Relaxed structures: CaCo4O8

In CaCo4O8, every Co atom was replaced by Fe or Ni. Each began in the structure of CaCo4O8, and the atoms and the lattice relaxed within its symmetry.

CaFe4O8 (R-3m), spin-polarized, unstable to distortion according to a learned potential, relaxed in PBE (GPAW):
{"group": "R-3m", "cell": {"a": 5.624, "c": 16.779}, "sites": [["Ca", "3b", 0, 0, 0.5], ["Fe", "3a", 0, 0, 0], ["Fe", "9e", 0, 0.5, 0], ["O", "6c", 0, 0, 0.2737], ["O", "18h", 0.0014, 0.5007, 0.2716]]}

CaNi4O8 (R-3m), spin-polarized, relaxed in PBE (GPAW):
{"group": "R-3m", "cell": {"a": 5.741, "c": 16.705}, "sites": [["Ca", "3b", 0, 0, 0.5], ["Ni", "3a", 0, 0, 0], ["Ni", "9e", 0, 0.5, 0], ["O", "6c", 0, 0, 0.2761], ["O", "18h", 0.0163, 0.5082, 0.2741]]}
